Relaxed structures: Mg2CdZnO4

One point defect at a time was put into Mg2CdZnO4: Zn vacancy; Mg-on-Cd antisite. The perfect cell has 32 atoms. Its lattice was held, and the atoms relaxed.

A neutral Zn vacancy in Mg2CdZnO4 (P4mm), 32-atom cell, spin-polarized, relaxed in PBE (VASP):
{"group": "I4mm", "cell": {"a": 6.259, "c": 18.026}, "sites": [["Cd", "8c", 0.2478, 0.2478, 0.1218], ["Mg", "2a", 0, 0, 0.2579], ["Mg", "2a", 0, 0, 0.755], ["Mg", "4b", 0, 0.5, 0.2561], ["Mg", "8c", 0.2439, 0.2439, 0.8746], ["O", "2a", 0, 0, 0.1431], ["O", "2a", 0, 0, 0.3704], ["O", "2a", 0, 0, 0.638], ["O", "2a", 0, 0, 0.8701], ["O", "4b", 0, 0.5, 0.132], ["O", "4b", 0, 0.5, 0.3746], ["O", "8c", 0.2276, 0.2276, 0.4918], ["O", "8c", 0.249, 0.249, 0.7592], ["Zn", "2a", 0, 0, 0.4854], ["Zn", "4b", 0, 0.5, 0.4882]]}

A neutral Mg-on-Cd antisite in Mg2CdZnO4 (P4mm), 32-atom cell, relaxed in PBE (VASP):
{"group": "I4mm", "cell": {"a": 6.259, "c": 18.026}, "sites": [["Cd", "2a", 0, 0, 0.8749], ["Cd", "4b", 0, 0.5, 0.3728], ["Mg", "2a", 0, 0, 0.1237], ["Mg", "2a", 0, 0, 0.3768], ["Mg", "2a", 0, 0, 0.6234], ["Mg", "4b", 0, 0.5, 0.1235], ["Mg", "8c", 0.2482, 0.2482, 0.5037], ["O", "2a", 0, 0, 0.0077], ["O", "2a", 0, 0, 0.248], ["O", "2a", 0, 0, 0.5061], ["O", "2a", 0, 0, 0.7431], ["O", "4b", 0, 0.5, 0.0098], ["O", "4b", 0, 0.5, 0.2401], ["O", "8c", 0.2361, 0.2361, 0.3818], ["O", "8c", 0.2495, 0.2495, 0.1243], ["Zn", "8c", 0.2479, 0.2479, 0.2412]]}
